Orthorhombic Ni2Fe3 from first principles

This crystal was derived from Mn2Fe3 (C2/m; itself made from Fe by substitution) by replacing Mn by Ni.

We optimised the atoms and lattice with plane-wave PBE in VASP, keeping the symmetry. For comparison we relaxed it with the machine-learned potential MACE-MPA-0.

Computing times, on virtual CPUs of a shared server
Method | k-points | One run
PBE (VASP) | 9×9×14 | 2.9 min on 8 CPUs
MACE-MPA-0 | n/a | under 1 s on 1 CPU
One run is the wall time to compute the 5-atom cell from scratch, at fixed geometry with those k-points, plus any analysis of its bands, orbitals and charges, which differs between methods.

The cell's proportions changed by 45% as it relaxed. The density of states is a broadened average over interpolated bands, and can be 20% or more from the value at the Fermi level itself. Bulk Ni2Fe3 was computed with parallel spins. At its relaxed geometry under PBE, the lower of two antiparallel starts ends about 25 meV per magnetic atom higher, and no other order was tried.

The crystal is orthorhombic (Immm). Its primitive cell in JSON:
{"lattice_angstrom": [[6.428, -1.7738, 1.0835], [6.428, 1.7738, 1.0835], [0.0689, 0.0, 2.5173]], "species": ["Ni", "Ni", "Fe", "Fe", "Fe"], "fractional": [[0.5994, 0.5994, 0.4005], [0.4006, 0.4006, 0.5995], [0.0, 0.0, 0.0], [0.8018, 0.8018, 0.1983], [0.1982, 0.1982, 0.8017]]}

At 0 K, MACE-MPA-0 finds no imaginary vibration in a supercell of 80 atoms.

Property | PBE | MACE-MPA-0
Formation energy (eV/atom) | −0.009 | 0.011
Spin moment per atom (μB) | 1.80 | n/a
Volume per atom (Å³) | 11.43 | 11.53
Bulk modulus (GPa) | n/a | 156
Density of states at E_F (states/eV per atom) | 0.89 | n/a

It has no band gap in PBE, and the states at the Fermi level are mainly Fe d and Ni d.

The measured saturation moment per atom is 1.673 μB at 5 K (Acharya, 2019; one of 2 reports; on samples of about this composition whose sites are disordered; it includes the orbital moment), while PBE gives 1.80 μB.